Relaxed structures: Sc2ZnO4

In Sc2ZnO4, every Sc atom was replaced by Al, Ga, Y or In. Each began in the structure of Sc2ZnO4, and the atoms and the lattice relaxed within its symmetry.

Al2ZnO4 (R3m), relaxed in PBE (VASP):
{"group": "R3m", "cell": {"a": 3.082, "c": 25.72}, "sites": [["Al", "3a", 0, 0, 0.2154], ["Al", "3a", 0, 0, 0.9944], ["O", "3a", 0, 0, 0.1408], ["O", "3a", 0, 0, 0.2924], ["O", "3a", 0, 0, 0.6982], ["O", "3a", 0, 0, 0.8838], ["Zn", "3a", 0, 0, 0.7749]]}

Ga2ZnO4 (R3m), relaxed in PBE (VASP):
{"group": "R3m", "cell": {"a": 3.215, "c": 26.144}, "sites": [["Ga", "3a", 0, 0, 0.0038], ["Ga", "3a", 0, 0, 0.7855], ["O", "3a", 0, 0, 0.1178], ["O", "3a", 0, 0, 0.2996], ["O", "3a", 0, 0, 0.707], ["O", "3a", 0, 0, 0.8629], ["Zn", "3a", 0, 0, 0.2236]]}

In2ZnO4 (R3m), relaxed in PBE (VASP):
{"group": "R3m", "cell": {"a": 3.52, "c": 26.663}, "sites": [["In", "3a", 0, 0, 0.7863], ["In", "3a", 0, 0, 0.9987], ["O", "3a", 0, 0, 0.1244], ["O", "3a", 0, 0, 0.2956], ["O", "3a", 0, 0, 0.705], ["O", "3a", 0, 0, 0.8698], ["Zn", "3a", 0, 0, 0.2202]]}

In2ZnO4 (R3m), held on the lattice of Sc2ZnO4, relaxed in PBE (VASP):
{"group": "R3m", "cell": {"a": 3.4, "c": 26.457}, "sites": [["In", "3a", 0, 0, 0.0021], ["In", "3a", 0, 0, 0.2144], ["O", "3a", 0, 0, 0.1301], ["O", "3a", 0, 0, 0.2946], ["O", "3a", 0, 0, 0.7052], ["O", "3a", 0, 0, 0.8734], ["Zn", "3a", 0, 0, 0.7802]]}
